Relaxed structures: Cu2CoGeS4

In Cu2CoGeS4, one Ge atom in 4 was replaced by B, Al or Ga. All runs used one cell of 32 atoms, in which the atoms and the lattice relaxed.

Cu2CoGeS4 (I-42m), spin-polarized, not the ground state, relaxed in r2SCAN:
{"group": "I-42m", "cell": {"a": 5.249, "c": 10.531}, "sites": [["Co", "2a", 0, 0, 0], ["Cu", "4d", 0, 0.5, 0.25], ["Ge", "2b", 0, 0, 0.5], ["S", "8i", 0.2475, 0.2475, 0.6255]]}

B substituting for Ge in Cu2CoGeS4 (I-42m), 1 in 4, spin-polarized, not the ground state, relaxed in r2SCAN:
{"group": "I-4m2", "cell": {"a": 7.314, "c": 20.956}, "sites": [["B", "2b", 0, 0, 0.5], ["Co", "4e", 0, 0, 0.2469], ["Co", "4f", 0, 0.5, 0.5007], ["Cu", "16j", 0.2384, 0.246, 0.6213], ["Ge", "2a", 0, 0, 0], ["Ge", "2c", 0, 0.5, 0.25], ["Ge", "2d", 0, 0.5, 0.75], ["S", "8i", 0, 0.2211, 0.5537], ["S", "8i", 0, 0.2483, 0.3123], ["S", "8i", 0, 0.2488, 0.0632], ["S", "8i", 0, 0.2554, 0.8156]]}

B substituting for Ge in Cu2CoGeS4 (I-42m), 1 in 4, spin-polarized, not the ground state, relaxed in PBEsol:
{"group": "I-4m2", "cell": {"a": 7.228, "c": 20.525}, "sites": [["B", "2b", 0, 0, 0.5], ["Co", "4e", 0, 0, 0.2465], ["Co", "4f", 0, 0.5, 0.5066], ["Cu", "16j", 0.2409, 0.2464, 0.6207], ["Ge", "2a", 0, 0, 0], ["Ge", "2c", 0, 0.5, 0.25], ["Ge", "2d", 0, 0.5, 0.75], ["S", "8i", 0, 0.2231, 0.5531], ["S", "8i", 0, 0.239, 0.3124], ["S", "8i", 0, 0.2464, 0.8165], ["S", "8i", 0, 0.2643, 0.0608]]}

Al substituting for Ge in Cu2CoGeS4 (I-42m), 1 in 4, spin-polarized, not the ground state, relaxed in r2SCAN:
{"group": "I-4m2", "cell": {"a": 7.407, "c": 21.112}, "sites": [["Al", "2b", 0, 0, 0.5], ["Co", "4e", 0, 0, 0.2513], ["Co", "4f", 0, 0.5, 0.5013], ["Cu", "16j", 0.2488, 0.2508, 0.8754], ["Ge", "2a", 0, 0, 0], ["Ge", "2c", 0, 0.5, 0.25], ["Ge", "2d", 0, 0.5, 0.75], ["S", "8i", 0, 0.2485, 0.5624], ["S", "8i", 0, 0.2486, 0.0625], ["S", "8i", 0, 0.2501, 0.8119], ["S", "8i", 0, 0.2528, 0.3134]]}

Al substituting for Ge in Cu2CoGeS4 (I-42m), 1 in 4, spin-polarized, not the ground state, relaxed in PBEsol:
{"group": "I-4m2", "cell": {"a": 7.339, "c": 20.73}, "sites": [["Al", "2b", 0, 0, 0.5], ["Co", "4e", 0, 0, 0.2509], ["Co", "4f", 0, 0.5, 0.5006], ["Cu", "16j", 0.2492, 0.2506, 0.875], ["Ge", "2a", 0, 0, 0], ["Ge", "2c", 0, 0.5, 0.25], ["Ge", "2d", 0, 0.5, 0.75], ["S", "8i", 0, 0.2418, 0.8122], ["S", "8i", 0, 0.2438, 0.3132], ["S", "8i", 0, 0.2545, 0.5624], ["S", "8i", 0, 0.2572, 0.0628]]}

Ga substituting for Ge in Cu2CoGeS4 (I-42m), 1 in 4, spin-polarized, not the ground state, relaxed in r2SCAN:
{"group": "I-4m2", "cell": {"a": 7.409, "c": 21.121}, "sites": [["Co", "4e", 0, 0, 0.2516], ["Co", "4f", 0, 0.5, 0.5014], ["Cu", "16j", 0.2484, 0.2505, 0.8753], ["Ga", "2b", 0, 0, 0.5], ["Ge", "2a", 0, 0, 0], ["Ge", "2c", 0, 0.5, 0.25], ["Ge", "2d", 0, 0.5, 0.75], ["S", "8i", 0, 0.2488, 0.0624], ["S", "8i", 0, 0.2497, 0.8117], ["S", "8i", 0, 0.2508, 0.5632], ["S", "8i", 0, 0.2531, 0.3135]]}

Ga substituting for Ge in Cu2CoGeS4 (I-42m), 1 in 4, spin-polarized, not the ground state, relaxed in PBEsol:
{"group": "I-4m2", "cell": {"a": 7.341, "c": 20.727}, "sites": [["Co", "4e", 0, 0, 0.2512], ["Co", "4f", 0, 0.5, 0.5007], ["Cu", "16j", 0.2487, 0.2502, 0.875], ["Ga", "2b", 0, 0, 0.5], ["Ge", "2a", 0, 0, 0], ["Ge", "2c", 0, 0.5, 0.25], ["Ge", "2d", 0, 0.5, 0.75], ["S", "8i", 0, 0.2413, 0.812], ["S", "8i", 0, 0.2439, 0.3133], ["S", "8i", 0, 0.257, 0.5631], ["S", "8i", 0, 0.2575, 0.0627]]}
